Relaxed structures: NiCu2Al2

Films of NiCu2Al2 with (010) faces were cut to different thicknesses. Each has the bulk's composition, and bare surfaces. Indices refer to the conventional cell of the ordered crystal (Cm). On the tetragonal axes of the simpler crystal in which Al and Cu aren't told apart, (010) is of the type {001}. The in-plane lattice was held at the bulk's, and all atoms relaxed.

NiCu2Al2 (Cm), relaxed in PBEsol:
{"group": "Cm", "cell": {"a": 8.192, "b": 3.527, "c": 5.838, "beta": 133.89}, "sites": [["Al", "2a", 0.0191, 0, 0.0172], ["Al", "2a", 0.1788, 0, 0.5887], ["Cu", "2a", 0.0987, 0.5, 0.8021], ["Cu", "2a", 0.3032, 0.5, 0.409], ["Ni", "2a", 0.4003, 0, 0.183]]}

NiCu2Al2 (Cm), relaxed in r2SCAN+rVV10:
{"group": "Cm", "cell": {"a": 8.207, "b": 3.5, "c": 5.852, "beta": 133.89}, "sites": [["Al", "2a", 0.0183, 0, 0.0171], ["Al", "2a", 0.1793, 0, 0.5881], ["Cu", "2a", 0.0988, 0.5, 0.8023], ["Cu", "2a", 0.3038, 0.5, 0.4097], ["Ni", "2a", 0.4, 0, 0.1828]]}

The (010) surface of NiCu2Al2 (Cm), 3.5 Å film, relaxed in r2SCAN:
10
Lattice="5.9356 -0.007 0 -0.1578 5.8725 0 0 0 14.7691" pbc="T T F"
Cu 0.341 1.862 6.407
Al 4.135 0.379 6.499
Al 3.154 3.074 6.473
Cu 1.596 5.129 6.492
Ni 5.218 4.219 6.97
Ni 2.329 1.286 7.799
Al 0.266 0.142 8.296
Cu 4.643 2.189 8.277
Al 1.088 3.319 8.27
Cu 3.229 4.795 8.362

The (010) surface of NiCu2Al2 (Cm), 3.5 Å film, relaxed in PBEsol:
10
Lattice="5.9067 -0.0036 0 -0.1536 5.8373 0 0 0 14.7691" pbc="T T F"
Cu 0.355 1.852 6.418
Al 3.126 3.067 6.449
Al 4.123 0.369 6.466
Cu 1.57 5.111 6.493
Ni 5.208 4.185 6.972
Ni 2.332 1.268 7.797
Al 0.249 0.151 8.32
Cu 4.6 2.191 8.276
Al 1.093 3.289 8.303
Cu 3.232 4.769 8.351

The (010) surface of NiCu2Al2 (Cm), 3.5 Å film, relaxed in r2SCAN+rVV10:
10
Lattice="5.9176 -0.0051 0 -0.1555 5.8507 0 0 0 14.7691" pbc="T T F"
Cu 0.35 1.855 6.411
Al 4.125 0.378 6.488
Al 3.137 3.065 6.464
Cu 1.587 5.116 6.495
Ni 5.207 4.2 6.963
Ni 2.326 1.277 7.806
Al 0.255 0.142 8.305
Cu 4.623 2.188 8.274
Al 1.089 3.306 8.282
Cu 3.231 4.778 8.358

The (010) surface of NiCu2Al2 (Cm), 5.3 Å film, relaxed in r2SCAN:
15
Lattice="5.9356 -0.007 0 -0.1578 5.8725 0 0 0 16.5382" pbc="T T F"
Cu 0.537 1.756 6.512
Al 2.974 2.961 6.516
Al 4.111 0.496 6.556
Cu 1.638 5.226 6.565
Ni 5.191 4.23 6.736
Al 0.172 0.067 8.269
Ni 2.365 1.252 8.269
Cu 4.694 2.304 8.269
Al 0.976 3.426 8.269
Cu 3.335 4.67 8.269
Ni 5.191 4.23 9.803
Al 4.111 0.496 9.982
Cu 0.537 1.756 10.026
Al 2.974 2.961 10.022
Cu 1.638 5.226 9.973

The (010) surface of NiCu2Al2 (Cm), 5.3 Å film, relaxed in PBEsol:
15
Lattice="5.9067 -0.0036 0 -0.1536 5.8373 0 0 0 16.5382" pbc="T T F"
Al 4.09 0.479 6.523
Cu 0.533 1.755 6.499
Al 2.967 2.956 6.484
Cu 1.62 5.212 6.559
Ni 5.181 4.19 6.737
Al 0.163 0.077 8.269
Ni 2.359 1.249 8.269
Cu 4.663 2.283 8.269
Al 0.984 3.4 8.269
Cu 3.32 4.642 8.269
Ni 5.181 4.19 9.801
Al 4.09 0.479 10.015
Cu 0.533 1.755 10.039
Cu 1.62 5.212 9.979
Al 2.967 2.956 10.054

The (010) surface of NiCu2Al2 (Cm), 5.3 Å film, relaxed in r2SCAN+rVV10:
15
Lattice="5.9176 -0.0051 0 -0.1555 5.8507 0 0 0 16.5382" pbc="T T F"
Al 4.099 0.492 6.543
Cu 0.535 1.751 6.509
Al 2.965 2.955 6.505
Cu 1.632 5.213 6.567
Ni 5.182 4.209 6.733
Al 0.164 0.068 8.269
Ni 2.359 1.249 8.269
Cu 4.676 2.295 8.269
Al 0.978 3.412 8.269
Cu 3.331 4.654 8.269
Ni 5.182 4.209 9.805
Al 4.099 0.492 9.995
Cu 0.535 1.751 10.029
Al 2.965 2.955 10.033
Cu 1.632 5.213 9.971

The (010) surface of NiCu2Al2 (Cm), 7.1 Å film, relaxed in r2SCAN:
20
Lattice="5.9356 -0.007 0 -0.1578 5.8725 0 0 0 18.3073" pbc="T T F"
Al 4.094 0.498 6.531
Cu 0.525 1.727 6.542
Al 2.987 2.974 6.525
Cu 1.653 5.237 6.61
Ni 5.192 4.22 6.707
Al 0.12 0.017 8.297
Ni 2.355 1.27 8.255
Cu 4.695 2.309 8.279
Al 0.969 3.453 8.265
Cu 3.41 4.689 8.314
Al 4.016 0.514 10.042
Cu 0.521 1.757 9.994
Al 3.009 2.95 10.01
Cu 1.649 5.249 10.029
Ni 5.244 4.203 10.052
Ni 2.303 1.288 11.6
Cu 4.7 2.297 11.697
Al 0.098 0.041 11.783
Al 1.047 3.438 11.777
Cu 3.414 4.659 11.765

The (010) surface of NiCu2Al2 (Cm), 7.1 Å film, relaxed in PBEsol:
20
Lattice="5.9067 -0.0036 0 -0.1536 5.8373 0 0 0 18.3073" pbc="T T F"
Al 4.077 0.485 6.5
Cu 0.523 1.728 6.527
Al 2.973 2.965 6.495
Cu 1.636 5.217 6.596
Ni 5.183 4.183 6.7
Al 0.12 0.025 8.292
Ni 2.346 1.263 8.253
Cu 4.667 2.296 8.275
Al 0.969 3.427 8.266
Cu 3.393 4.662 8.302
Al 4 0.506 10.041
Cu 0.517 1.745 10.005
Al 2.997 2.942 10.016
Cu 1.637 5.216 10.033
Ni 5.223 4.18 10.054
Ni 2.306 1.266 11.607
Cu 4.667 2.296 11.711
Al 0.097 0.048 11.812
Al 1.047 3.405 11.808
Cu 3.399 4.645 11.78

The (010) surface of NiCu2Al2 (Cm), 7.1 Å film, relaxed in r2SCAN+rVV10:
20
Lattice="5.9176 -0.0051 0 -0.1555 5.8507 0 0 0 18.3073" pbc="T T F"
Al 4.084 0.496 6.519
Cu 0.524 1.725 6.54
Al 2.976 2.964 6.515
Cu 1.647 5.222 6.61
Ni 5.183 4.2 6.706
Al 0.116 0.02 8.296
Ni 2.349 1.264 8.258
Cu 4.679 2.302 8.28
Al 0.97 3.44 8.267
Cu 3.401 4.672 8.311
Al 4.007 0.512 10.04
Cu 0.52 1.75 9.997
Al 2.997 2.943 10.012
Ni 5.23 4.187 10.049
Cu 1.643 5.23 10.027
Ni 2.302 1.277 11.601
Cu 4.683 2.294 11.698
Al 0.095 0.041 11.793
Al 1.047 3.424 11.788
Cu 3.405 4.648 11.767
